Relaxed structures: Ni3Ga

In Ni3Ga, every Ga atom was replaced by Fe or Sn. Each began in the structure of Ni3Ga, and the atoms and the lattice relaxed within its symmetry.

Ni3Ga (Pm-3m), spin-polarized, relaxed in mBEEF (VASP):
{"group": "Pm-3m", "cell": {"a": 3.535}, "sites": [["Ga", "1a", 0, 0, 0], ["Ni", "3c", 0, 0.5, 0.5]]}

Ni3Fe (Pm-3m), spin-polarized, relaxed in mBEEF (VASP):
{"group": "Pm-3m", "cell": {"a": 3.502}, "sites": [["Fe", "1a", 0, 0, 0], ["Ni", "3c", 0, 0.5, 0.5]]}

Ni3Sn (Pm-3m), relaxed in mBEEF (VASP):
{"group": "Pm-3m", "cell": {"a": 3.677}, "sites": [["Ni", "3c", 0, 0.5, 0.5], ["Sn", "1a", 0, 0, 0]]}

Ni3Sn (Pm-3m), held on the lattice of Ni3Ga, spin-polarized, relaxed in r2SCAN (our DFT code):
{"group": "Pm-3m", "cell": {"a": 3.539}, "sites": [["Ni", "3c", 0, 0.5, 0.5], ["Sn", "1a", 0, 0, 0]]}

Ni3Sn (Pm-3m), held on the lattice of Ni3Ga, spin-polarized, relaxed in PBEsol (our DFT code):
{"group": "Pm-3m", "cell": {"a": 3.529}, "sites": [["Ni", "3c", 0, 0.5, 0.5], ["Sn", "1a", 0, 0, 0]]}

Ni3Sn (Pm-3m), held on the lattice of Ni3Ga, spin-polarized, relaxed in mBEEF (VASP):
{"group": "Pm-3m", "cell": {"a": 3.535}, "sites": [["Ni", "3c", 0, 0.5, 0.5], ["Sn", "1a", 0, 0, 0]]}
